Relaxed structures: GaSb

In GaSb, a fraction x of the Ga atoms was replaced by Al. Every composition used one cell of 8 atoms with 4 of these sites, and the atoms and the lattice relaxed.

GaSb (F-43m), relaxed in r2SCAN+rVV10 (our DFT code):
{"group": "F-43m", "cell": {"a": 6.103}, "sites": [["Ga", "4a", 0, 0, 0], ["Sb", "4c", 0.25, 0.25, 0.25]]}

GaSb (F-43m), relaxed in optB88-vdW (CP2K):
{"group": "F-43m", "cell": {"a": 6.246}, "sites": [["Ga", "4a", 0, 0, 0], ["Sb", "4c", 0.25, 0.25, 0.25]]}

AlGa3Sb4 (P-43m), relaxed in r2SCAN+rVV10 (our DFT code):
{"group": "P-43m", "cell": {"a": 6.119}, "sites": [["Al", "1a", 0, 0, 0], ["Ga", "3c", 0, 0.5, 0.5], ["Sb", "4e", 0.2507, 0.2507, 0.2507]]}

AlGaSb2 (P-4m2), relaxed in r2SCAN (our DFT code):
{"group": "P-4m2", "cell": {"a": 4.354, "c": 6.155}, "sites": [["Al", "1a", 0, 0, 0], ["Ga", "1c", 0.5, 0.5, 0.5], ["Sb", "2g", 0, 0.5, 0.7489]]}

AlGaSb2 (P-4m2), relaxed in r2SCAN+rVV10 (our DFT code):
{"group": "P-4m2", "cell": {"a": 4.337, "c": 6.131}, "sites": [["Al", "1a", 0, 0, 0], ["Ga", "1c", 0.5, 0.5, 0.5], ["Sb", "2g", 0, 0.5, 0.7487]]}

AlGaSb2 (P-4m2), relaxed in optB88-vdW (CP2K):
{"group": "P-4m2", "cell": {"a": 4.409, "c": 6.229}, "sites": [["Al", "1a", 0, 0, 0], ["Ga", "1c", 0.5, 0.5, 0.5], ["Sb", "2g", 0, 0.5, 0.7513]]}

Al3GaSb4 (P-43m), relaxed in r2SCAN (our DFT code):
{"group": "P-43m", "cell": {"a": 6.167}, "sites": [["Al", "3d", 0, 0, 0.5], ["Ga", "1b", 0.5, 0.5, 0.5], ["Sb", "4e", 0.2505, 0.2505, 0.7495]]}

Al3GaSb4 (P-43m), relaxed in r2SCAN+rVV10 (our DFT code):
{"group": "P-43m", "cell": {"a": 6.146}, "sites": [["Al", "3d", 0, 0, 0.5], ["Ga", "1b", 0.5, 0.5, 0.5], ["Sb", "4e", 0.2506, 0.2506, 0.7494]]}

AlSb (F-43m), relaxed in r2SCAN+rVV10 (our DFT code):
{"group": "F-43m", "cell": {"a": 6.158}, "sites": [["Al", "4a", 0, 0, 0], ["Sb", "4c", 0.25, 0.25, 0.25]]}
